Crystal record: Cu2CdGeSSe3 (Cm)

The starting structure is a calculated one from the Open Quantum Materials Database.

How was it computed?
Structure relaxed by HSE06 in our DFT code. Relaxed separately: r2SCAN (our DFT code) and the machine-learned potential PET-OMat-S.

Computing times, on virtual CPUs of a shared AMD EPYC server
Method | k-points | One run
HSE06 (our DFT code) | 5×5×4 | 2.5 min on 2 CPUs
r2SCAN (our DFT code) | 5×5×4 | 96 s on 1 CPU
r2SCAN+D3(BJ) (our DFT code) | 5×5×4 | 45 s on 1 CPU
HSEsol (our DFT code) | 3×3×3 | 67 s on 1 CPU
PET-OMat-S | n/a | under 1 s on 1 CPU
One run is the wall time to compute the 8-atom cell from scratch, at fixed geometry with those k-points, plus any analysis of its bands, orbitals and charges, which differs between methods.

The formation energy's elemental references include the S8 molecule.

Where are the atoms?
data_Cu2CdGeSSe3
_symmetry_space_group_name_H-M 'Cm'
_symmetry_Int_Tables_number 8
_cell_length_a 8.074
_cell_length_b 8.11
_cell_length_c 6.798
_cell_angle_alpha 90
_cell_angle_beta 125.95
_cell_angle_gamma 90
loop_
_atom_site_label
_atom_site_fract_x
_atom_site_fract_y
_atom_site_fract_z
S1 0.9047 0 0.7687
Cu1 0.001 0.2359 0
Ge1 0.0008 0 0.5163
Se1 0.3656 0 0.7849
Se2 0.3724 0.27 0.2479
Cd1 0.5113 0 0.52

Cd has 1 S at 2.58 and 3 Se at 2.65 to 2.67 Å; Cu has 1 S at 2.30 and 3 Se at 2.44 to 2.46 Å; Ge has 1 S at 2.26 and 3 Se at 2.38 to 2.39 Å.

What is known of its stability?
At 0 K, PET-OMat-S finds no imaginary vibration in a supercell of 64 atoms.

What does the calculation predict?
Property | HSE06 | r2SCAN | PET-OMat-S
Band gap (eV) | 1.07 | 0.30 | n/a
Formation energy (eV/atom) | −0.487 | −0.445 | −0.358
Volume per atom (Å³) | 22.52 | 22.21 | 22.91
Bulk modulus (GPa) | n/a | n/a | 59
Harmonic-mean electron mass (m_e) | n/a | 0.061 | n/a
Harmonic-mean hole mass (m_e) | n/a | 0.17 | n/a

PBEsol+D3(BJ) in the program GPAW disagrees on the band gap, giving 0.00 eV. PBEsol in our DFT code disagrees on the band gap, giving 0.02 eV.